Relaxed structures: Nb5Mo

In Nb5Mo, every Mo atom was replaced by Cr or W. Each began in the structure of Nb5Mo, and the atoms and the lattice relaxed within its symmetry.

Nb5Mo (P4/mmm), relaxed in SCAN+rVV10 (VASP):
{"group": "P4/mmm", "cell": {"a": 3.246, "c": 9.837}, "sites": [["Mo", "1d", 0.5, 0.5, 0.5], ["Nb", "1a", 0, 0, 0], ["Nb", "2g", 0, 0, 0.3403], ["Nb", "2h", 0.5, 0.5, 0.1667]]}

Nb5Cr (P4/mmm), relaxed in PBEsol (VASP):
{"group": "P4/mmm", "cell": {"a": 3.189, "c": 9.689}, "sites": [["Cr", "1d", 0.5, 0.5, 0.5], ["Nb", "1a", 0, 0, 0], ["Nb", "2g", 0, 0, 0.3466], ["Nb", "2h", 0.5, 0.5, 0.171]]}

Nb5Cr (P4/mmm), relaxed in SCAN+rVV10 (VASP):
{"group": "P4/mmm", "cell": {"a": 3.198, "c": 9.774}, "sites": [["Cr", "1d", 0.5, 0.5, 0.5], ["Nb", "1a", 0, 0, 0], ["Nb", "2g", 0, 0, 0.348], ["Nb", "2h", 0.5, 0.5, 0.17]]}

Nb5W (P4/mmm), relaxed in PBEsol (VASP):
{"group": "P4/mmm", "cell": {"a": 3.24, "c": 9.783}, "sites": [["Nb", "1a", 0, 0, 0], ["Nb", "2g", 0, 0, 0.3385], ["Nb", "2h", 0.5, 0.5, 0.1674], ["W", "1d", 0.5, 0.5, 0.5]]}

Nb5W (P4/mmm), relaxed in SCAN+rVV10 (VASP):
{"group": "P4/mmm", "cell": {"a": 3.247, "c": 9.838}, "sites": [["Nb", "1a", 0, 0, 0], ["Nb", "2g", 0, 0, 0.3399], ["Nb", "2h", 0.5, 0.5, 0.1669], ["W", "1d", 0.5, 0.5, 0.5]]}
